Relaxed structures: SrPbRu2O6

In SrPbRu2O6, every Ru atom was replaced by Ti or Sn. Each began in the structure of SrPbRu2O6, and the atoms and the lattice relaxed within its symmetry.

SrPbRu2O6 (P4/mmm), spin-polarized, unstable to distortion according to a learned potential, relaxed in LAK (VASP):
{"group": "P4/mmm", "cell": {"a": 4.002, "c": 8.008}, "sites": [["O", "1c", 0.5, 0.5, 0], ["O", "1d", 0.5, 0.5, 0.5], ["O", "4i", 0, 0.5, 0.255], ["Pb", "1a", 0, 0, 0], ["Ru", "2h", 0.5, 0.5, 0.251], ["Sr", "1b", 0, 0, 0.5]]}

SrPbRu2O6 (P4/mmm), spin-polarized, unstable to distortion according to a learned potential, relaxed in LDA (SIESTA) (doubtful):
{"group": "P4/mmm", "cell": {"a": 3.891, "c": 7.765}, "sites": [["O", "1c", 0.5, 0.5, 0], ["O", "1d", 0.5, 0.5, 0.5], ["O", "4i", 0, 0.5, 0.2521], ["Pb", "1a", 0, 0, 0], ["Ru", "2h", 0.5, 0.5, 0.2517], ["Sr", "1b", 0, 0, 0.5]]}

SrPbTi2O6 (P4/mmm), unstable to distortion according to a learned potential, relaxed in PBE (VASP):
{"group": "P4/mmm", "cell": {"a": 3.954, "c": 7.915}, "sites": [["O", "1c", 0.5, 0.5, 0], ["O", "1d", 0.5, 0.5, 0.5], ["O", "4i", 0, 0.5, 0.2551], ["Pb", "1a", 0, 0, 0], ["Sr", "1b", 0, 0, 0.5], ["Ti", "2h", 0.5, 0.5, 0.2518]]}

SrPbSn2O6 (P4/mmm), unstable to distortion according to a learned potential, relaxed in PBE (VASP):
{"group": "P4/mmm", "cell": {"a": 4.119, "c": 8.239}, "sites": [["O", "1c", 0.5, 0.5, 0], ["O", "1d", 0.5, 0.5, 0.5], ["O", "4i", 0, 0.5, 0.2548], ["Pb", "1a", 0, 0, 0], ["Sn", "2h", 0.5, 0.5, 0.2505], ["Sr", "1b", 0, 0, 0.5]]}

SrPbSn2O6 (P4/mmm), unstable to distortion according to a learned potential, relaxed in LAK (VASP):
{"group": "P4/mmm", "cell": {"a": 4.099, "c": 8.205}, "sites": [["O", "1c", 0.5, 0.5, 0], ["O", "1d", 0.5, 0.5, 0.5], ["O", "4i", 0, 0.5, 0.255], ["Pb", "1a", 0, 0, 0], ["Sn", "2h", 0.5, 0.5, 0.2511], ["Sr", "1b", 0, 0, 0.5]]}

SrPbSn2O6 (P4/mmm), unstable to distortion according to a learned potential, relaxed in LDA (SIESTA):
{"group": "P4/mmm", "cell": {"a": 4.052, "c": 8.108}, "sites": [["O", "1c", 0.5, 0.5, 0], ["O", "1d", 0.5, 0.5, 0.5], ["O", "4i", 0, 0.5, 0.2555], ["Pb", "1a", 0, 0, 0], ["Sn", "2h", 0.5, 0.5, 0.2507], ["Sr", "1b", 0, 0, 0.5]]}

SrPbSn2O6 (P4/mmm), held on the lattice of SrPbRu2O6, relaxed in PBE (VASP):
{"group": "P4/mmm", "cell": {"a": 3.978, "c": 7.967}, "sites": [["O", "1c", 0.5, 0.5, 0], ["O", "1d", 0.5, 0.5, 0.5], ["O", "4i", 0, 0.5, 0.2551], ["Pb", "1a", 0, 0, 0], ["Sn", "2h", 0.5, 0.5, 0.2504], ["Sr", "1b", 0, 0, 0.5]]}

SrPbSn2O6 (P4/mmm), held on the lattice of SrPbRu2O6, relaxed in LDA (SIESTA):
{"group": "P4/mmm", "cell": {"a": 3.893, "c": 7.78}, "sites": [["O", "1c", 0.5, 0.5, 0], ["O", "1d", 0.5, 0.5, 0.5], ["O", "4i", 0, 0.5, 0.256], ["Pb", "1a", 0, 0, 0], ["Sn", "2h", 0.5, 0.5, 0.2505], ["Sr", "1b", 0, 0, 0.5]]}
